Relaxed structures: TaNb2Co8Al

In TaNb2Co8Al, the spins of the Co atoms were started parallel, alternating in sign from one plane of Co to the next, or absent. The atoms, the lattice and the sizes of the moments relaxed in each state.

TaNb2Co8Al (R3m), spins ferromagnetic, relaxed in PBEsol (VASP):
{"group": "R3m", "cell": {"a": 4.665, "c": 22.866}, "sites": [["Al", "3a", 0, 0, 0.8724], ["Co", "3a", 0, 0, 0.1882], ["Co", "3a", 0, 0, 0.6875], ["Co", "9b", 0.0001, 0.5001, 0.4368], ["Co", "9b", 0.0033, 0.5017, 0.9378], ["Nb", "3a", 0, 0, 0.3783], ["Nb", "3a", 0, 0, 0.5032], ["Ta", "3a", 0, 0, 0.9966]]}

TaNb2Co8Al (started in R3m), spins alternating (11-20) planes, relaxed in PBEsol (VASP):
{"group": "Cm", "cell": {"a": 8.081, "b": 4.665, "c": 8.084, "beta": 109.46}, "sites": [["Al", "2a", 0.1276, 0, 0.3827], ["Co", "2a", 0.0633, 0, 0.689], ["Co", "2a", 0.0639, 0.5, 0.1862], ["Co", "2a", 0.3114, 0.5, 0.4356], ["Co", "2a", 0.312, 0, 0.9376], ["Co", "4b", 0.3116, 0.2526, 0.1869], ["Co", "4b", 0.3135, 0.2499, 0.6899], ["Nb", "2a", 0.1217, 0.5, 0.8651], ["Nb", "2a", 0.4967, 0, 0.4901], ["Ta", "2a", 0.0034, 0, 0.0101]]}

TaNb2Co8Al (R3m), no spin, relaxed in PBEsol (VASP):
{"group": "R3m", "cell": {"a": 4.665, "c": 22.866}, "sites": [["Al", "3a", 0, 0, 0.1276], ["Co", "3a", 0, 0, 0.3125], ["Co", "3a", 0, 0, 0.8118], ["Co", "9b", 0.1667, 0.3335, 0.8965], ["Co", "9b", 0.1683, 0.3367, 0.3956], ["Nb", "3a", 0, 0, 0.4968], ["Nb", "3a", 0, 0, 0.6217], ["Ta", "3a", 0, 0, 0.0034]]}
